Relaxed structures: Zn3PbSn2P6

Biaxial strain was applied to Zn3PbSn2P6 in the (100) plane. Positive strain is tensile. The atoms and the rest of the lattice relaxed, so that the only stress is the imposed one.

Zn3PbSn2P6 (P-4m2), -1.2% biaxial strain in the (100) plane, relaxed in PBE (VASP):
{"group": "Pmm2", "cell": {"a": 4.027, "b": 4.106, "c": 16.887}, "sites": [["P", "1b", 0, 0.5, 0.0737], ["P", "1b", 0, 0.5, 0.4023], ["P", "1b", 0, 0.5, 0.7441], ["P", "1c", 0.5, 0, 0.2549], ["P", "1c", 0.5, 0, 0.5967], ["P", "1c", 0.5, 0, 0.9253], ["Pb", "1d", 0.5, 0.5, 0.5004], ["Sn", "1d", 0.5, 0.5, 0.1652], ["Sn", "1d", 0.5, 0.5, 0.8356], ["Zn", "1a", 0, 0, 0.0006], ["Zn", "1a", 0, 0, 0.3305], ["Zn", "1a", 0, 0, 0.6708]]}

Zn3PbSn2P6 (P-4m2), -2.4% biaxial strain in the (100) plane, relaxed in PBE (VASP):
{"group": "Pmm2", "cell": {"a": 3.978, "b": 4.143, "c": 16.682}, "sites": [["P", "1b", 0, 0.5, 0.0726], ["P", "1b", 0, 0.5, 0.4012], ["P", "1b", 0, 0.5, 0.7431], ["P", "1c", 0.5, 0, 0.2546], ["P", "1c", 0.5, 0, 0.5963], ["P", "1c", 0.5, 0, 0.925], ["Pb", "1d", 0.5, 0.5, 0.501], ["Sn", "1d", 0.5, 0.5, 0.1657], ["Sn", "1d", 0.5, 0.5, 0.8361], ["Zn", "1a", 0, 0, 0.0013], ["Zn", "1a", 0, 0, 0.3314], ["Zn", "1a", 0, 0, 0.6716]]}

Zn3PbSn2P6 (P-4m2), -3.6% biaxial strain in the (100) plane, relaxed in PBE (VASP):
{"group": "Pmm2", "cell": {"a": 3.929, "b": 4.18, "c": 16.476}, "sites": [["P", "1b", 0, 0.5, 0.0717], ["P", "1b", 0, 0.5, 0.4002], ["P", "1b", 0, 0.5, 0.7421], ["P", "1c", 0.5, 0, 0.2543], ["P", "1c", 0.5, 0, 0.5958], ["P", "1c", 0.5, 0, 0.9246], ["Pb", "1d", 0.5, 0.5, 0.5015], ["Sn", "1d", 0.5, 0.5, 0.1663], ["Sn", "1d", 0.5, 0.5, 0.8367], ["Zn", "1a", 0, 0, 0.0022], ["Zn", "1a", 0, 0, 0.3322], ["Zn", "1a", 0, 0, 0.6724]]}

Zn3PbSn2P6 (P-4m2), -3.6% biaxial strain in the (100) plane, other dimensions held, relaxed in PBE (VASP):
{"group": "Pmm2", "cell": {"a": 3.929, "b": 4.076, "c": 16.476}, "sites": [["P", "1b", 0, 0.5, 0.0723], ["P", "1b", 0, 0.5, 0.401], ["P", "1b", 0, 0.5, 0.7427], ["P", "1c", 0.5, 0, 0.255], ["P", "1c", 0.5, 0, 0.5965], ["P", "1c", 0.5, 0, 0.9252], ["Pb", "1d", 0.5, 0.5, 0.501], ["Sn", "1d", 0.5, 0.5, 0.1657], ["Sn", "1d", 0.5, 0.5, 0.836], ["Zn", "1a", 0, 0, 0.0014], ["Zn", "1a", 0, 0, 0.3315], ["Zn", "1a", 0, 0, 0.6716]]}
